Eu3La2Ir3Al2 (I213)

The starting structure is that of La5Ru3Al2 (I213), with the La on one of its sites replaced by Eu, and Ru replaced by Ir.

Method
VASP relaxed the atoms and the lattice in PBE+U, with PBE PAW potentials (Al, La, Eu, Ir), a 520 eV cutoff, Gaussian smearing of 0.1 eV, U = 6 eV on Eu f and 4×4×4 k-points along the computed cell's own vectors. The spins are collinear and spin–orbit coupling is left out, so no moment has an orbital part. An atom's moment is the part within a sphere round it, so the atoms' moments needn't add up to the cell's. In a test, a search of spin orders like the one below ended with antiparallel spins for three in four known antiferromagnets, and with parallel ones for seven in eight ferromagnets.

Computing times, on virtual CPUs of a shared server
Method | k-points | Work | Runs | Total CPU time
PBE+U (VASP) | 4×4×4 | 1 cell of 20 atoms, relaxed | 4 | 67 h
A total includes any relaxation, mostly from another method's geometry, and further runs for band edges, spin states, other properties or references, whose cells and meshes can differ.

The PBE+U formation energy is against the pure elements, each relaxed by the same method, and has no fitted corrections. In a test on known compounds, such values lay typically 0.05 eV per atom from measured enthalpies, and over 0.18 in one case of ten. It doesn't show whether the crystal is stable against other compounds.

Results
Net spin moment of the 20-atom cell: PBE+U gives 42.86 μB
Formation energy: PBE+U gives −0.535 eV/atom
Volume: PBE+U gives 25.28 Å³ per atom

In PBE+U the state given has parallel spins, and no gap or one of under 0.1 eV. Its spins started with sizes of 7 μB on Eu. The crystal was first relaxed from a start with parallel spins, and two other patterns of signs were then tried at that geometry. The first state is the one given. The nearest other had antiparallel spins that don't cancel, with a net moment of 28.61 μB for this cell, and lay 4 meV per atom of Eu above it. So small a difference leaves the true order open. The relaxation kept the symmetry of the atoms and their starting spins. Any distortions of under 0.02 Å were then averaged out.

Structure
The crystal is cubic (I213). Its 20-atom cell in extended XYZ format, in Å:
20
Lattice="-5.0186 5.0186 5.0186 5.0186 -5.0186 5.0186 5.0186 5.0186 -5.0186" pbc="T T T"
Al 2.071 7.089 -2.071
Al 2.948 2.948 2.948
Al -2.071 2.071 7.089
Al 7.089 -2.071 2.071
La 1.033 1.033 1.033
La -1.033 3.985 1.033
La 1.033 -1.033 3.985
La 3.985 1.033 -1.033
Eu 4.331 0 2.509
Eu 0.688 0 7.528
Eu 2.509 4.331 0
Eu 0 2.509 4.331
Eu 7.528 0.688 0
Eu 0 7.528 0.688
Ir 3.704 5.019 -2.509
Ir 1.314 5.019 2.509
Ir -2.509 3.704 5.019
Ir 5.019 -2.509 3.704
Ir 2.509 1.314 5.019
Ir 5.019 2.509 1.314

Spin moments in μB, in the same order of atoms:
PBE+U: 0.00 0.00 0.00 0.00 0.03 0.03 0.03 0.03 6.72 6.72 6.72 6.72 6.72 6.72 −0.06 −0.06 −0.06 −0.06 −0.06 −0.06